Relaxed structures: WMoS4

A uniaxial stress strained WMoS4 along [1-100]. Positive strain is tensile. The atoms and the rest of the lattice relaxed, so that the only stress is the imposed one.

WMoS4 (P-6m2), -2% uniaxial strain along [1-100], relaxed in PBE+D3(BJ) (VASP):
{"group": "Amm2", "cell": {"a": 12.131, "b": 3.166, "c": 5.348}, "sites": [["Mo", "2b", 0.5, 0, 0.3329], ["S", "4c", 0.1306, 0, 0.3354], ["S", "4c", 0.3704, 0, 0.998], ["W", "2a", 0, 0, 0.0004]]}

WMoS4 (P-6m2), -1% uniaxial strain along [1-100], relaxed in PBE+D3(BJ) (VASP):
{"group": "Amm2", "cell": {"a": 12.117, "b": 3.158, "c": 5.402}, "sites": [["Mo", "2b", 0.5, 0, 0.3331], ["S", "4c", 0.1304, 0, 0.3343], ["S", "4c", 0.3706, 0, 0.999], ["W", "2a", 0, 0, 0.0002]]}

WMoS4 (P-6m2), +1% uniaxial strain along [1-100], relaxed in PBE+D3(BJ) (VASP):
{"group": "Amm2", "cell": {"a": 12.085, "b": 3.144, "c": 5.511}, "sites": [["Mo", "2b", 0.5, 0, 0.6665], ["S", "4c", 0.13, 0, 0.6676], ["S", "4c", 0.3709, 0, 0.9991], ["W", "2a", 0, 0, 0.0002]]}

WMoS4 (P-6m2), +2% uniaxial strain along [1-100], relaxed in PBE+D3(BJ) (VASP):
{"group": "Amm2", "cell": {"a": 12.069, "b": 3.138, "c": 5.566}, "sites": [["Mo", "2b", 0.5, 0, 0.666], ["S", "4c", 0.1298, 0, 0.6687], ["S", "4c", 0.3711, 0, 0.998], ["W", "2a", 0, 0, 0.0006]]}

WMoS4 (P-6m2), +2% uniaxial strain along [1-100], other dimensions held, relaxed in PBE+D3(BJ) (VASP):
{"group": "Amm2", "cell": {"a": 12.101, "b": 3.15, "c": 5.566}, "sites": [["Mo", "2b", 0.5, 0, 0.6661], ["S", "4c", 0.1294, 0, 0.6684], ["S", "4c", 0.3716, 0, 0.9983], ["W", "2a", 0, 0, 0.0006]]}
